Computed properties of Ge2HfZrO6 (Pc)

Ge2HfZrO6 was modelled from GeHfO3 (R3c; itself made from ZnSnO3 by substitution) by making a 2 + 2 superlattice of Hf and Zr (11-20) planes (on the ordered crystal's own axes).

Method
Structure relaxed by HSE06 in the program VASP. Relaxed separately: r2SCAN (VASP) and the machine-learned potential SevenNet-l3i5.

Computing times, on virtual CPUs of a shared AMD EPYC server
Method | k-points | One run
HSE06 (VASP) | 4×3×2 | 69 min on 16 CPUs
r2SCAN (VASP) | 5×4×2 | 3.8 min on 6 CPUs
ωB97X (VASP) | 3×2×1 | 6.6 min on 8 CPUs
SevenNet-l3i5 | n/a | under 1 s on 1 CPU
One run is the wall time to compute the 20-atom cell from scratch, at fixed geometry with those k-points, plus any analysis of its bands, orbitals and charges, which differs between methods. Semilocal runs correct the energies, forces and stresses of HSE06 (VASP) for a coarse k-mesh, and a single run's time leaves them out.

The HSE06 k-mesh is coarse, which can put its gap about 0.05 eV off.

Structure
data_Ge2HfZrO6
_symmetry_space_group_name_H-M 'Pc'
_symmetry_Int_Tables_number 7
_cell_length_a 4.132
_cell_length_b 11.563
_cell_length_c 5.91
_cell_angle_alpha 90
_cell_angle_beta 91.77
_cell_angle_gamma 90
loop_
_atom_site_label
_atom_site_fract_x
_atom_site_fract_y
_atom_site_fract_z
O1 0.941 0.0132 0.7868
O2 0.9396 0.4884 0.2833
O3 0.9412 0.2392 0.7871
O4 0.9393 0.264 0.2828
O5 0.4913 0.1264 0.5618
O6 0.4882 0.3764 0.0578
Ge1 0.6196 0.1266 0.8847
Ge2 0.614 0.3764 0.382
Zr1 0.0118 0.1258 0.4881
Hf1 0.0085 0.6241 0.4912

Properties
Property | HSE06 | r2SCAN | SevenNet-l3i5
Band gap (eV) | 4.71 | 3.97 | n/a
Formation energy (eV/atom) | −2.576 | −2.698 | −2.432
Volume per atom (Å³) | 14.11 | 14.14 | 14.80
Bulk modulus (GPa) | n/a | n/a | 103

In HSE06 the valence edge is mainly O p and Ge s. ωB97X typically makes a semiconductor's gap 4.2 eV too wide. The hybrid ωB97X in the program VASP disagrees on the band gap, giving 9.53 eV. TASK in the program GPAW has no result, as it didn't converge within the allowed steps. TASK in the program GPAW has no result, as it didn't converge within the allowed steps.

Stability
At 0 K, SevenNet-l3i5 finds no imaginary vibration in a supercell of 80 atoms.